Computed properties of InVP2I2 (P-6m2)

The starting structure is that of WSe2 (P6_3/mmc), with W replaced by equal parts of In and V and Se replaced by equal parts of P and I in one ordered arrangement.

How was it computed?
We optimised the atoms and lattice with plane-wave PBE+D3(BJ) in VASP, keeping the symmetry. We then ran MS2 (GPAW) on the result.

Computing times, on virtual CPUs of a shared server
Method | k-points | One run
PBE+D3(BJ) (VASP) | 12×12×3 | not given
MS2 (GPAW) | 12×12×3 | 5.3 min on 2 CPUs
One run is the wall time to compute the 6-atom cell from scratch, at fixed geometry with those k-points, plus any analysis of its bands, orbitals and charges, which differs between methods.

The density of states is a broadened average over interpolated bands, and can be 20% or more from the value at the Fermi level itself. The formation energy's elemental references include the I2 molecule and orthorhombic P. The k-mesh alone can make changes of about 3% in the density of states, so its trend here is hardly resolved.

Where are the atoms?
The crystal is hexagonal (P-6m2). Its primitive cell in POSCAR format:
InVP2I2
1.0
1.8819 -3.2596 0
1.8819 3.2596 0
0 0 12.2965
P V In I
2 1 1 2
Direct
0.3333 0.6667 0.5894
0.3333 0.6667 0.4106
0.6667 0.3333 0.5
0.3333 0.6667 0
0.6667 0.3333 0.1757
0.6667 0.3333 0.8243

What does the calculation predict?
Formation energy (eV/atom): PBE+D3(BJ) gives −0.278
Volume per atom (Å³): PBE+D3(BJ) gives 25.14
Density of states at E_F (states/eV per atom): PBE+D3(BJ) gives 0.46, MS2 gives 0.39

It has no band gap in PBE+D3(BJ), and the states at the Fermi level are mainly V d.